Relaxed structures: SrTiO3

In SrTiO3, a fraction x of the Ti atoms was replaced by Hf. Every composition used one cell of 10 atoms with 2 of these sites, and the atoms and the lattice relaxed.

Sr2HfTiO6 (Fm-3m), unstable to distortion according to a learned potential, relaxed in PBE (VASP):
{"group": "Fm-3m", "cell": {"a": 8.076}, "sites": [["Hf", "4a", 0, 0, 0], ["O", "24e", 0, 0, 0.256], ["Sr", "8c", 0.25, 0.25, 0.25], ["Ti", "4b", 0, 0, 0.5]]}
